Relaxed structures: InGaNAs

In InGaNAs, one N atom in 8 was replaced by C, O or Si. All runs used one cell of 32 atoms, in which the atoms and the lattice relaxed.

C substituting for N in InGaNAs (Pmc21), 1 in 8, relaxed in r2SCAN:
32
Lattice="0 6.6212 6.0288 0 -6.6187 6.0262 7.5166 -0.0012 -6.0275" pbc="T T T"
In 5.631 -1.387 -2.793
As 5.646 1.225 -2.336
Ga 3.776 -2.523 -0.229
In 5.67 -5.221 0.219
In 1.847 1.399 0.22
In 5.625 1.404 0.269
As 1.907 -1.227 0.619
As 5.649 -1.207 0.623
As 5.609 5.393 0.62
N 3.776 -4.181 0.808
N 3.741 2.439 0.809
Ga 3.783 -4.115 2.779
Ga 0 2.532 2.783
Ga 3.733 2.505 2.78
In 1.886 -1.386 3.234
In 5.646 -1.41 3.24
As 1.899 -5.406 3.619
As 5.618 1.214 3.62
As 1.871 1.226 3.692
N 0 -2.422 3.787
N 3.758 -2.447 3.818
N 3.758 4.172 3.819
N 0 4.184 3.863
Ga 0 -2.53 5.766
Ga 3.741 -2.522 5.798
Ga 0 4.118 5.832
In 1.892 1.406 6.297
As 1.868 -1.206 6.651
C 0 -4.175 6.837
N 0 2.447 6.85
Ga 0 2.511 8.822
In 1.87 -1.409 9.268

C substituting for N in InGaNAs (Pmc21), 1 in 8, relaxed in PBEsol:
32
Lattice="0 6.6134 6.0217 0 -6.6097 6.0177 7.4811 -0.0019 -6.0197" pbc="T T T"
In 5.603 -1.388 -2.791
As 5.624 1.214 -2.328
Ga 3.761 -2.521 -0.233
In 5.644 -5.21 0.219
In 1.837 1.401 0.221
In 5.598 1.406 0.271
As 1.902 -1.215 0.618
As 5.626 -1.198 0.626
As 5.579 5.396 0.62
N 3.759 -4.175 0.805
N 3.722 2.437 0.807
Ga 3.768 -4.109 2.772
Ga 0 2.534 2.776
Ga 3.713 2.503 2.774
In 1.878 -1.386 3.228
In 5.62 -1.412 3.238
In 1.861 5.2 3.24
As 1.892 -5.409 3.618
As 5.589 1.203 3.62
As 1.858 1.216 3.691
N 0 -2.419 3.779
N 3.74 -2.446 3.812
N 3.741 4.166 3.814
N 0 4.177 3.86
Ga 0 -2.529 5.751
Ga 3.72 -2.519 5.787
Ga 0 4.114 5.825
In 1.883 1.408 6.291
As 1.855 -1.196 6.645
C 0 -4.167 6.826
N 0 2.446 6.842
Ga 0 2.508 8.81

C substituting for N in InGaNAs (Pmc21), 1 in 8, relaxed in r2SCAN+D4:
32
Lattice="0 6.5999 6.0104 0 -6.5979 6.0081 7.4859 -0.001 -6.0092" pbc="T T T"
In 5.608 -1.38 -2.784
As 5.623 1.22 -2.327
Ga 3.762 -2.515 -0.23
In 5.646 -5.208 0.218
In 1.84 1.391 0.219
In 5.602 1.399 0.269
As 1.901 -1.223 0.618
As 5.626 -1.202 0.622
As 5.585 5.376 0.619
N 3.761 -4.168 0.805
N 3.725 2.43 0.806
Ga 3.769 -4.102 2.769
Ga 0 2.524 2.775
Ga 3.717 2.497 2.771
In 1.878 -1.379 3.225
In 5.623 -1.404 3.231
As 1.892 -5.391 3.609
As 5.594 1.208 3.61
As 1.862 1.221 3.682
N 0 -2.413 3.774
N 3.743 -2.439 3.806
N 3.743 4.16 3.807
N 0 4.171 3.852
Ga 0 -2.522 5.747
Ga 3.724 -2.514 5.779
Ga 0 4.106 5.814
In 1.884 1.4 6.278
As 1.86 -1.201 6.632
C 0 -4.162 6.816
N 0 2.439 6.829
Ga 0 2.502 8.795
In 1.863 -1.403 9.24

O substituting for N in InGaNAs (Pmc21), 1 in 8, relaxed in r2SCAN:
32
Lattice="0 6.5657 5.9535 0 -6.5584 5.9454 7.7275 -0.0037 -5.9494" pbc="T T T"
In 5.794 -1.405 -2.728
As 5.78 1.237 -2.409
Ga 3.849 -2.484 -0.224
In 5.824 1.391 0.244
In 2.028 1.375 0.276
As 1.924 -1.254 0.601
As 5.784 -1.261 0.603
As 5.803 5.308 0.605
N 3.91 2.404 0.789
Ga 3.836 -4.072 2.758
Ga 0 2.465 2.821
Ga 3.892 2.49 2.762
In 1.934 -1.402 3.222
In 5.793 -1.389 3.231
In 1.935 5.173 3.235
As 1.947 1.241 3.541
As 1.918 -5.313 3.592
As 5.81 1.249 3.596
N 0 -2.4 3.761
N 3.863 -2.392 3.755
N 3.864 4.17 3.759
Ga 3.878 -2.48 5.725
Ga 0 -2.419 5.72
Ga 0 4.087 5.73
In 1.903 1.395 6.193
In 5.699 1.378 6.225
As 1.943 -1.257 6.553
N 0 2.407 6.735
N 3.818 2.408 6.738
O 0 -4.114 6.756
Ga 0 2.485 8.709
N 0 -2.391 9.695

O substituting for N in InGaNAs (Pmc21), 1 in 8, relaxed in PBEsol:
32
Lattice="0 6.5435 5.9406 0 -6.5382 5.9348 7.7164 -0.0026 -5.9377" pbc="T T T"
In 5.786 -1.405 -2.719
As 5.767 1.227 -2.403
Ga 3.842 -2.473 -0.225
In 5.817 1.39 0.242
In 2.027 1.376 0.276
As 5.773 -1.25 0.605
As 1.921 -1.244 0.604
As 5.796 5.297 0.607
N 3.908 2.395 0.786
Ga 3.827 -4.06 2.751
Ga 0 2.45 2.814
Ga 3.89 2.481 2.754
In 1.931 -1.402 3.219
In 5.785 -1.39 3.227
In 1.932 5.151 3.23
As 1.949 1.229 3.535
As 1.913 -5.301 3.588
As 5.803 1.24 3.591
N 3.858 -2.382 3.747
N 3.859 4.159 3.75
N 0 -2.39 3.753
Ga 3.874 -2.471 5.712
Ga 0 -2.411 5.709
Ga 0 4.074 5.714
In 1.899 1.393 6.18
In 5.689 1.378 6.214
As 1.943 -1.247 6.543
O 0 -4.111 6.739
N 0 2.397 6.719
N 3.809 2.398 6.723
Ga 0 2.477 8.688
N 0 -2.384 9.674

O substituting for N in InGaNAs (Pmc21), 1 in 8, relaxed in r2SCAN+D4:
32
Lattice="0 6.54 5.9343 0 -6.5326 5.9261 7.7017 -0.0037 -5.9302" pbc="T T T"
In 5.774 -1.398 -2.718
As 5.76 1.232 -2.4
Ga 3.836 -2.474 -0.224
In 5.804 1.383 0.244
In 2.019 1.369 0.277
As 5.764 -1.257 0.602
As 1.917 -1.248 0.6
As 5.784 5.288 0.604
N 3.897 2.392 0.785
Ga 3.822 -4.056 2.748
Ga 0 2.455 2.812
Ga 3.879 2.48 2.752
In 1.927 -1.394 3.212
In 5.773 -1.381 3.222
In 1.928 5.155 3.226
As 1.941 1.236 3.53
As 1.911 -5.293 3.582
As 5.791 1.244 3.586
N 0 -2.388 3.747
N 3.851 -2.379 3.742
N 3.851 4.157 3.746
Ga 3.866 -2.47 5.706
Ga 0 -2.41 5.7
Ga 0 4.071 5.71
In 1.897 1.386 6.174
In 5.683 1.373 6.207
As 1.937 -1.253 6.532
O 0 -4.101 6.733
N 0 2.395 6.711
N 3.804 2.396 6.716
Ga 0 2.475 8.679
N 0 -2.378 9.662

Si substituting for N in InGaNAs (Pmc21), 1 in 8, spin-polarized, relaxed in r2SCAN:
32
Lattice="0 6.587 6.1178 0 -6.5846 6.1149 7.7138 -0.0012 -6.1164" pbc="T T T"
In 5.719 -1.348 -2.885
As 5.718 1.22 -2.27
Ga 3.875 -2.515 -0.262
In 2.172 1.311 0.091
In 5.812 1.399 0.344
As 2.007 -1.257 0.618
As 5.797 -1.259 0.631
As 5.707 5.329 0.62
N 3.912 2.421 0.819
Ga 3.889 -4.101 2.807
Ga 3.825 2.485 2.808
In 1.994 -1.347 3.231
Ga 0 2.433 3.213
In 5.825 -1.449 3.293
In 1.889 5.137 3.295
As 1.957 -5.373 3.582
As 5.757 1.213 3.584
N 0 -2.3 3.702
As 1.996 1.221 3.846
N 3.866 -2.423 3.857
N 3.847 4.163 3.859
N 0 4.203 4.048
Ga 0 -2.253 5.627
Ga 3.839 -2.513 5.855
Ga 0 4.165 6.014
In 5.541 1.313 6.207
In 1.901 1.4 6.461
As 1.917 -1.258 6.747
N 3.802 2.423 6.936
Si 0 -4.205 6.982
N 0 2.445 6.981
Ga 0 2.513 8.967

Si substituting for N in InGaNAs (Pmc21), 1 in 8, spin-polarized, relaxed in PBEsol:
32
Lattice="0 6.611 6.1101 0 -6.5914 6.0887 7.6561 -0.0098 -6.0994" pbc="T T T"
In 5.68 -1.357 -2.88
As 5.677 1.209 -2.263
Ga 3.86 -2.534 -0.273
In 2.138 1.293 0.098
In 5.763 1.409 0.351
As 2.006 -1.265 0.614
As 5.752 -1.235 0.629
As 5.65 5.336 0.624
N 3.864 2.428 0.817
Ga 3.869 -4.098 2.785
Ga 3.787 2.503 2.795
In 1.976 -1.347 3.219
Ga 0 2.468 3.207
In 5.781 -1.447 3.281
In 1.875 5.154 3.292
As 1.947 -5.391 3.567
As 5.709 1.21 3.577
N 0 -2.303 3.683
N 3.835 -2.428 3.839
As 1.979 1.219 3.837
N 3.821 4.173 3.849
N 0 4.225 4.053
Ga 0 -2.256 5.613
Ga 3.796 -2.524 5.826
Ga 0 4.184 6.013
In 5.518 1.303 6.198
In 1.893 1.418 6.45
As 1.904 -1.225 6.728
N 3.793 2.438 6.916
Si 0 -4.181 6.961
N 0 2.464 6.968
Ga 0 2.535 8.948

Si substituting for N in InGaNAs (Pmc21), 1 in 8, spin-polarized, relaxed in r2SCAN+D4:
32
Lattice="0 6.5633 6.0988 0 -6.5586 6.0934 7.6839 -0.0023 -6.0961" pbc="T T T"
In 5.697 -1.342 -2.876
As 5.694 1.214 -2.26
Ga 3.86 -2.504 -0.263
In 2.165 1.306 0.088
In 5.79 1.391 0.347
As 5.774 -1.254 0.63
As 1.999 -1.249 0.616
As 5.685 5.311 0.618
N 3.897 2.413 0.817
Ga 3.876 -4.084 2.795
Ga 3.808 2.477 2.798
In 1.987 -1.34 3.22
Ga 0 2.422 3.204
In 5.803 -1.443 3.283
In 1.881 5.118 3.285
As 1.95 -5.354 3.568
As 5.734 1.207 3.57
N 0 -2.289 3.687
N 3.851 -2.411 3.843
As 1.99 1.216 3.837
N 3.833 4.15 3.846
N 0 4.189 4.036
Ga 0 -2.245 5.608
Ga 3.824 -2.501 5.833
Ga 0 4.151 5.996
In 5.519 1.308 6.184
In 1.893 1.393 6.443
As 1.91 -1.252 6.726
N 3.787 2.415 6.913
Si 0 -4.191 6.959
N 0 2.436 6.959
Ga 0 2.505 8.938
